Relaxed structures: Pt2Ni3Sn4

One point defect at a time was put into Pt2Ni3Sn4: Ni vacancy (next to 2 Pt and 6 Sn); Ni-on-Pt antisite (8-fold site); Sn-on-Pt antisite (8-fold site). The perfect cell has 36 atoms. Its lattice was held, and the atoms relaxed.

A neutral Ni vacancy (next to 2 Pt and 6 Sn) in Pt2Ni3Sn4 (P3m1), 36-atom cell, relaxed in r2SCAN:
{"group": "P3m1", "cell": {"a": 8.332, "c": 10.443}, "sites": [["Ni", "1a", 0, 0, 0.4998], ["Ni", "1c", "2/3", "1/3", 0.6186], ["Ni", "3d", 0.0001, 0.5001, 0.9998], ["Ni", "3d", 0.0007, 0.5004, 0.4992], ["Ni", "3d", 0.1661, 0.3321, 0.6186], ["Pt", "1a", 0, 0, 0.243], ["Pt", "1a", 0, 0, 0.7592], ["Pt", "3d", 0.0004, 0.5002, 0.2486], ["Pt", "3d", 0.5006, 0.0011, 0.7519], ["Sn", "1b", "1/3", "2/3", 0.1159], ["Sn", "1b", "1/3", "2/3", 0.6137], ["Sn", "1c", "2/3", "1/3", 0.371], ["Sn", "1c", "2/3", "1/3", 0.8843], ["Sn", "3d", 0.1656, 0.3312, 0.3716], ["Sn", "3d", 0.1663, 0.3327, 0.8831], ["Sn", "3d", 0.3323, 0.1661, 0.1165], ["Sn", "3d", 0.3328, 0.1664, 0.6113]]}

A neutral Ni vacancy (next to 2 Pt and 6 Sn) in Pt2Ni3Sn4 (P3m1), 36-atom cell, relaxed in PBEsol:
{"group": "P3m1", "cell": {"a": 8.303, "c": 10.378}, "sites": [["Ni", "1a", 0, 0, 0.4995], ["Ni", "1c", "2/3", "1/3", 0.6201], ["Ni", "3d", 0.0002, 0.5001, 0.9996], ["Ni", "3d", 0.0007, 0.5003, 0.499], ["Ni", "3d", 0.1661, 0.3321, 0.6202], ["Pt", "1a", 0, 0, 0.2427], ["Pt", "1a", 0, 0, 0.7588], ["Pt", "3d", 0.0003, 0.5001, 0.2482], ["Pt", "3d", 0.5005, 0.0011, 0.7518], ["Sn", "1b", "1/3", "2/3", 0.1155], ["Sn", "1b", "1/3", "2/3", 0.6126], ["Sn", "1c", "2/3", "1/3", 0.3707], ["Sn", "1c", "2/3", "1/3", 0.8852], ["Sn", "3d", 0.1656, 0.3312, 0.3713], ["Sn", "3d", 0.166, 0.3321, 0.8843], ["Sn", "3d", 0.3319, 0.166, 0.116], ["Sn", "3d", 0.3328, 0.1664, 0.6104]]}

A neutral Ni vacancy (next to 2 Pt and 6 Sn) in Pt2Ni3Sn4 (P3m1), 36-atom cell, relaxed in r2SCAN+rVV10:
{"group": "P3m1", "cell": {"a": 8.298, "c": 10.402}, "sites": [["Ni", "1a", 0, 0, 0.4996], ["Ni", "1c", "2/3", "1/3", 0.6193], ["Ni", "3d", 0.0001, 0.5001, 0.9998], ["Ni", "3d", 0.0007, 0.5004, 0.4991], ["Ni", "3d", 0.1661, 0.3321, 0.6195], ["Pt", "1a", 0, 0, 0.2427], ["Pt", "1a", 0, 0, 0.7594], ["Pt", "3d", 0.0003, 0.5001, 0.2485], ["Pt", "3d", 0.5005, 0.001, 0.7519], ["Sn", "1b", "1/3", "2/3", 0.1156], ["Sn", "1b", "1/3", "2/3", 0.613], ["Sn", "1c", "2/3", "1/3", 0.3711], ["Sn", "1c", "2/3", "1/3", 0.8846], ["Sn", "3d", 0.1656, 0.3311, 0.3717], ["Sn", "3d", 0.1661, 0.3322, 0.8839], ["Sn", "3d", 0.3318, 0.1659, 0.1157], ["Sn", "3d", 0.3328, 0.1664, 0.6106]]}

A neutral Ni-on-Pt antisite (8-fold site) in Pt2Ni3Sn4 (P3m1), 36-atom cell, relaxed in r2SCAN:
{"group": "P3m1", "cell": {"a": 8.332, "c": 10.443}, "sites": [["Ni", "1a", 0, 0, 0.0054], ["Ni", "1a", 0, 0, 0.247], ["Ni", "1a", 0, 0, 0.4928], ["Ni", "1c", "2/3", "1/3", 0.6218], ["Ni", "3d", 0.1667, 0.3335, 0.6175], ["Ni", "3d", 0.5003, 0.0006, 0.4994], ["Ni", "3d", 0.5004, 0.0008, 0.0005], ["Pt", "1a", 0, 0, 0.753], ["Pt", "3d", 0.0009, 0.5005, 0.7533], ["Pt", "3d", 0.5, 0.0001, 0.2484], ["Sn", "1b", "1/3", "2/3", 0.1156], ["Sn", "1b", "1/3", "2/3", 0.6049], ["Sn", "1c", "2/3", "1/3", 0.3729], ["Sn", "1c", "2/3", "1/3", 0.8867], ["Sn", "3d", 0.1619, 0.3239, 0.3679], ["Sn", "3d", 0.1663, 0.3327, 0.8845], ["Sn", "3d", 0.3262, 0.1631, 0.1198], ["Sn", "3d", 0.333, 0.1665, 0.6112]]}

A neutral Ni-on-Pt antisite (8-fold site) in Pt2Ni3Sn4 (P3m1), 36-atom cell, relaxed in PBEsol:
{"group": "P3m1", "cell": {"a": 8.303, "c": 10.378}, "sites": [["Ni", "1a", 0, 0, 0.0051], ["Ni", "1a", 0, 0, 0.2468], ["Ni", "1a", 0, 0, 0.4931], ["Ni", "1c", "2/3", "1/3", 0.6231], ["Ni", "3d", 0.1668, 0.3336, 0.619], ["Ni", "3d", 0.5004, 0.0008, 0.0003], ["Ni", "3d", 0.5004, 0.0008, 0.4991], ["Pt", "1a", 0, 0, 0.7528], ["Pt", "3d", 0, 0.5, 0.2482], ["Pt", "3d", 0.0011, 0.5006, 0.753], ["Sn", "1b", "1/3", "2/3", 0.1154], ["Sn", "1b", "1/3", "2/3", 0.603], ["Sn", "1c", "2/3", "1/3", 0.3725], ["Sn", "1c", "2/3", "1/3", 0.8874], ["Sn", "3d", 0.1618, 0.3236, 0.3676], ["Sn", "3d", 0.1663, 0.3326, 0.8853], ["Sn", "3d", 0.3262, 0.1631, 0.1196], ["Sn", "3d", 0.333, 0.1665, 0.6104]]}

A neutral Ni-on-Pt antisite (8-fold site) in Pt2Ni3Sn4 (P3m1), 36-atom cell, relaxed in r2SCAN+rVV10:
{"group": "P3m1", "cell": {"a": 8.298, "c": 10.402}, "sites": [["Ni", "1a", 0, 0, 0.0053], ["Ni", "1a", 0, 0, 0.2469], ["Ni", "1a", 0, 0, 0.4928], ["Ni", "1c", "2/3", "1/3", 0.6224], ["Ni", "3d", 0.1668, 0.3335, 0.6182], ["Ni", "3d", 0.5003, 0.0006, 0.4992], ["Ni", "3d", 0.5005, 0.0009, 0.0005], ["Pt", "1a", 0, 0, 0.753], ["Pt", "3d", 0.001, 0.5005, 0.7532], ["Pt", "3d", 0.5, 0, 0.2484], ["Sn", "1b", "1/3", "2/3", 0.1152], ["Sn", "1b", "1/3", "2/3", 0.6039], ["Sn", "1c", "2/3", "1/3", 0.373], ["Sn", "1c", "2/3", "1/3", 0.8871], ["Sn", "3d", 0.1619, 0.3237, 0.368], ["Sn", "3d", 0.1663, 0.3327, 0.8849], ["Sn", "3d", 0.3262, 0.1631, 0.1196], ["Sn", "3d", 0.333, 0.1665, 0.6105]]}

A neutral Sn-on-Pt antisite (8-fold site) in Pt2Ni3Sn4 (P3m1), 36-atom cell, relaxed in r2SCAN:
{"group": "P3m1", "cell": {"a": 8.332, "c": 10.443}, "sites": [["Ni", "1a", 0, 0, 0.0113], ["Ni", "1a", 0, 0, 0.4934], ["Ni", "1c", "2/3", "1/3", 0.6171], ["Ni", "3d", 0.004, 0.502, 0.9972], ["Ni", "3d", 0.1657, 0.3314, 0.622], ["Ni", "3d", 0.5004, 0.0008, 0.5014], ["Pt", "1a", 0, 0, 0.756], ["Pt", "3d", 0.5009, 0.0017, 0.7528], ["Pt", "3d", 0.5009, 0.0017, 0.2464], ["Sn", "1a", 0, 0, 0.2503], ["Sn", "1b", "1/3", "2/3", 0.1117], ["Sn", "1b", "1/3", "2/3", 0.6236], ["Sn", "1c", "2/3", "1/3", 0.3716], ["Sn", "1c", "2/3", "1/3", 0.8804], ["Sn", "3d", 0.1653, 0.3305, 0.8857], ["Sn", "3d", 0.1806, 0.3612, 0.3784], ["Sn", "3d", 0.3324, 0.1662, 0.6091], ["Sn", "3d", 0.3564, 0.1782, 0.1043]]}

A neutral Sn-on-Pt antisite (8-fold site) in Pt2Ni3Sn4 (P3m1), 36-atom cell, relaxed in PBEsol:
{"group": "P3m1", "cell": {"a": 8.303, "c": 10.378}, "sites": [["Ni", "1a", 0, 0, 0.0111], ["Ni", "1a", 0, 0, 0.4939], ["Ni", "1c", "2/3", "1/3", 0.6182], ["Ni", "3d", 0.0044, 0.5022, 0.997], ["Ni", "3d", 0.1658, 0.3315, 0.6232], ["Ni", "3d", 0.5004, 0.0008, 0.5012], ["Pt", "1a", 0, 0, 0.7557], ["Pt", "3d", 0.501, 0.002, 0.2461], ["Pt", "3d", 0.5011, 0.0021, 0.7526], ["Sn", "1a", 0, 0, 0.2506], ["Sn", "1b", "1/3", "2/3", 0.1119], ["Sn", "1b", "1/3", "2/3", 0.6236], ["Sn", "1c", "2/3", "1/3", 0.3713], ["Sn", "1c", "2/3", "1/3", 0.881], ["Sn", "3d", 0.1652, 0.3304, 0.8864], ["Sn", "3d", 0.1808, 0.3615, 0.378], ["Sn", "3d", 0.3324, 0.1662, 0.6079], ["Sn", "3d", 0.356, 0.178, 0.1042]]}

A neutral Sn-on-Pt antisite (8-fold site) in Pt2Ni3Sn4 (P3m1), 36-atom cell, relaxed in r2SCAN+rVV10:
{"group": "P3m1", "cell": {"a": 8.298, "c": 10.402}, "sites": [["Ni", "1a", 0, 0, 0.6179], ["Ni", "1b", "1/3", "2/3", 0.0111], ["Ni", "1b", "1/3", "2/3", 0.4931], ["Ni", "3d", 0.0019, 0.5009, 0.6226], ["Ni", "3d", 0.3325, 0.1662, 0.5013], ["Ni", "3d", 0.3375, 0.1687, 0.9972], ["Pt", "1b", "1/3", "2/3", 0.7558], ["Pt", "3d", 0.3315, 0.1658, 0.7527], ["Pt", "3d", 0.3315, 0.1658, 0.2464], ["Sn", "1a", 0, 0, 0.3718], ["Sn", "1a", 0, 0, 0.8809], ["Sn", "1b", "1/3", "2/3", 0.2501], ["Sn", "1c", "2/3", "1/3", 0.1116], ["Sn", "1c", "2/3", "1/3", 0.623], ["Sn", "3d", 0.0028, 0.5014, 0.8861], ["Sn", "3d", 0.1554, 0.3107, 0.1041], ["Sn", "3d", 0.1671, 0.3343, 0.6085], ["Sn", "3d", 0.5137, 0.0274, 0.3784]]}
